Relaxed structures: ScRh

Films of ScRh with (110) faces were cut to different thicknesses. Each has the bulk's composition, and bare surfaces. The in-plane lattice was held at the bulk's, and all atoms relaxed.

ScRh (Pm-3m), relaxed in rVV10 (our DFT code):
{"group": "Pm-3m", "cell": {"a": 3.242}, "sites": [["Rh", "1a", 0, 0, 0], ["Sc", "1b", 0.5, 0.5, 0.5]]}

The (110) surface of ScRh (Pm-3m), 6.8 Å film, relaxed in r2SCAN (our DFT code):
6
Lattice="3.2087 0 0 0 4.5378 0 0 0 17.5127" pbc="T T F"
Sc 1.604 0 6.458
Rh 0 2.269 6.632
Rh 0 0 8.756
Sc 1.604 2.269 8.756
Rh 0 2.269 10.881
Sc 1.604 0 11.054

The (110) surface of ScRh (Pm-3m), 6.8 Å film, relaxed in PBEsol (Quantum ESPRESSO):
6
Lattice="3.1835 0 0 0 4.5021 0 0 0 17.5127" pbc="T T F"
Sc 1.592 0 6.472
Rh 0 2.251 6.647
Rh 0 0 8.756
Sc 1.592 2.251 8.756
Rh 0 2.251 10.865
Sc 1.592 0 11.041

The (110) surface of ScRh (Pm-3m), 6.8 Å film, relaxed in rVV10 (our DFT code):
6
Lattice="3.2416 0 0 0 4.5843 0 0 0 17.5127" pbc="T T F"
Sc 1.621 0 6.431
Rh 0 2.292 6.589
Rh 0 0 8.756
Sc 1.621 2.292 8.756
Rh 0 2.292 10.924
Sc 1.621 0 11.082

The (110) surface of ScRh (Pm-3m), 9.0 Å film, relaxed in r2SCAN (our DFT code):
8
Lattice="3.2087 0 0 0 4.5378 0 0 0 19.7691" pbc="T T F"
Sc 1.604 0 6.445
Rh 0 2.269 6.644
Rh 0 0 8.718
Sc 1.604 2.269 8.744
Sc 1.604 0 11.025
Rh 0 2.269 11.051
Rh 0 0 13.125
Sc 1.604 2.269 13.324

The (110) surface of ScRh (Pm-3m), 9.0 Å film, relaxed in PBEsol (Quantum ESPRESSO):
8
Lattice="3.1835 0 0 0 4.5021 0 0 0 19.7691" pbc="T T F"
Sc 1.592 0 6.468
Rh 0 2.251 6.67
Rh 0 0 8.724
Sc 1.592 2.251 8.756
Sc 1.592 0 11.013
Rh 0 2.251 11.045
Rh 0 0 13.099
Sc 1.592 2.251 13.301

The (110) surface of ScRh (Pm-3m), 9.0 Å film, relaxed in rVV10 (our DFT code):
8
Lattice="3.2416 0 0 0 4.5843 0 0 0 19.7691" pbc="T T F"
Sc 1.621 0 6.407
Rh 0 2.292 6.587
Rh 0 0 8.709
Sc 1.621 2.292 8.728
Sc 1.621 0 11.041
Rh 0 2.292 11.06
Rh 0 0 13.182
Sc 1.621 2.292 13.362

The (110) surface of ScRh (Pm-3m), 11.3 Å film, relaxed in r2SCAN (our DFT code):
10
Lattice="3.2087 0 0 0 4.5378 0 0 0 22.0255" pbc="T T F"
Sc 1.604 0 6.451
Rh 0 2.269 6.639
Rh 0 0 8.731
Sc 1.604 2.269 8.735
Sc 1.604 0 11.013
Rh 0 2.269 11.013
Rh 0 0 13.294
Sc 1.604 2.269 13.291
Rh 0 2.269 15.386
Sc 1.604 0 15.574

The (110) surface of ScRh (Pm-3m), 11.3 Å film, relaxed in PBEsol (Quantum ESPRESSO):
10
Lattice="3.1835 0 0 0 4.5021 0 0 0 22.0255" pbc="T T F"
Sc 1.592 0 6.48
Rh 0 2.251 6.672
Rh 0 0 8.746
Sc 1.592 2.251 8.753
Sc 1.592 0 11.013
Rh 0 2.251 11.013
Rh 0 0 13.279
Sc 1.592 2.251 13.273
Rh 0 2.251 15.353
Sc 1.592 0 15.545

The (110) surface of ScRh (Pm-3m), 11.3 Å film, relaxed in rVV10 (our DFT code):
10
Lattice="3.2416 0 0 0 4.5843 0 0 0 22.0255" pbc="T T F"
Sc 1.621 0 6.399
Rh 0 2.292 6.571
Rh 0 0 8.708
Sc 1.621 2.292 8.707
Sc 1.621 0 11.013
Rh 0 2.292 11.013
Rh 0 0 13.318
Sc 1.621 2.292 13.318
Rh 0 2.292 15.455
Sc 1.621 0 15.627

The (110) surface of ScRh (Pm-3m), 13.5 Å film, relaxed in r2SCAN (our DFT code):
12
Lattice="3.2087 0 0 0 4.5378 0 0 0 24.2818" pbc="T T F"
Sc 1.604 0 6.438
Rh 0 2.269 6.639
Rh 0 0 8.728
Sc 1.604 2.269 8.724
Sc 1.604 0 11
Rh 0 2.269 11.024
Rh 0 0 13.258
Sc 1.604 2.269 13.282
Sc 1.604 0 15.557
Rh 0 2.269 15.554
Rh 0 0 17.643
Sc 1.604 2.269 17.843

The (110) surface of ScRh (Pm-3m), 13.5 Å film, relaxed in PBEsol (Quantum ESPRESSO):
12
Lattice="3.1835 0 0 0 4.5021 0 0 0 24.2818" pbc="T T F"
Sc 1.592 0 6.475
Rh 0 2.251 6.684
Rh 0 0 8.751
Sc 1.592 2.251 8.754
Sc 1.592 0 11.008
Rh 0 2.251 11.033
Rh 0 0 13.248
Sc 1.592 2.251 13.274
Sc 1.592 0 15.528
Rh 0 2.251 15.531
Rh 0 0 17.597
Sc 1.592 2.251 17.806

The (110) surface of ScRh (Pm-3m), 13.5 Å film, relaxed in rVV10 (our DFT code):
12
Lattice="3.2416 0 0 0 4.5843 0 0 0 24.2818" pbc="T T F"
Sc 1.621 0 6.375
Rh 0 2.292 6.559
Rh 0 0 8.692
Sc 1.621 2.292 8.686
Sc 1.621 0 10.989
Rh 0 2.292 11.009
Rh 0 0 13.273
Sc 1.621 2.292 13.293
Sc 1.621 0 15.596
Rh 0 2.292 15.59
Rh 0 0 17.723
Sc 1.621 2.292 17.907
